Mg12NdFe12Ag4 (R3m)

The starting structure is that of Mg16YAl12 (I-43m), with Y replaced by Nd, Al replaced by Fe, and the Mg on one of its sites replaced by Ag.

Method
VASP relaxed the atoms and the lattice in PBE, with PBE PAW potentials (Mg, Fe_pv, Ag, Nd_3), a 520 eV cutoff, Gaussian smearing of 0.1 eV and 4×4×4 k-points along the computed cell's own vectors. The spins are collinear and spin–orbit coupling is left out, so no moment has an orbital part. An atom's moment is the part within a sphere round it, so the atoms' moments needn't add up to the cell's. In a test, such moments on V to Ni lay typically 0.2 to 0.4 μB from measured ordered moments. In a test, a search of spin orders like the one below ended with antiparallel spins for three in four known antiferromagnets, and with parallel ones for seven in eight ferromagnets.

Computing times, on virtual CPUs of a shared server
Method | k-points | Work | Runs | Total CPU time
PBE (VASP) | 4×4×4 | 1 cell of 29 atoms, relaxed | 7 | 8 h
A total includes any relaxation, mostly from another method's geometry, and further runs for band edges, spin states, other properties or references, whose cells and meshes can differ.

The 4f electrons of Nd are frozen in the core, as in Nd³⁺, so no computed moment includes theirs. By Hund's rules the free ion has 3.27 μB, from spin and orbit together, and a crystal's field can lower that. The PBE formation energy is against the pure elements, each relaxed by the same method, and has no fitted corrections. In a test on known compounds, such values lay typically 0.05 eV per atom from measured enthalpies, and over 0.18 in one case of ten.

Structure
The crystal is trigonal, R3m (No. 160, hexagonal axes), with a = 13.952 Å, c = 8.591 Å. These and the sites are of the conventional cell, and the computed one has 29 atoms.

Element | Site | Position | Spin moment in PBE, without the 4f electrons of Nd (μB)
Mg | 18c | 0.0081, 0.2975, 0.3004 | −0.02
Mg | 9b | 0.2047, 0.1024, 0.5133 | 0.00
Mg | 9b | 0.0616, 0.5308, 0.2226 | −0.01
Fe | 18c | 0.4835, 0.1546, 0.1578 | 2.38
Fe | 9b | 0.1191, 0.2381, 0.0525 | 2.26
Fe | 9b | 0.0572, 0.1144, 0.2995 | −2.44
Ag | 9b | 0.2441, 0.1221, 0.1211 | −0.01
Ag | 3a | 0, 0, 0.6307 | −0.01
Nd | 3a | 0, 0, 0.9929 | −0.18

Results
Property | Method and value
Net spin moment of the 29-atom cell, without the 4f electrons of Nd | PBE gives 13.22 μB
Formation energy | PBE gives 0.204 eV/atom
Volume | PBE gives 16.65 Å³ per atom

In PBE the state given has antiparallel spins that don't cancel, and no gap or one of under 0.1 eV. Its spins started with sizes of 3 μB on Fe. The crystal was first relaxed from a start with parallel spins, and two other patterns of signs were then tried at that geometry. The lower lay 36 meV per atom of Fe below the first state, so it was relaxed in its turn and is the one given. The first had parallel spins, with a net moment of 27.33 μB for this cell. An order that wasn't tried may lie lower. The relaxation kept the symmetry of the atoms and their starting spins. Any distortions of under 0.02 Å were then averaged out. The crystal started in the space group I-43m and ended in R3m. That change may belong to this one state at 0 K, and need not be seen in a sample.

As the formation energy is positive, the crystal is unstable against its elements in this method.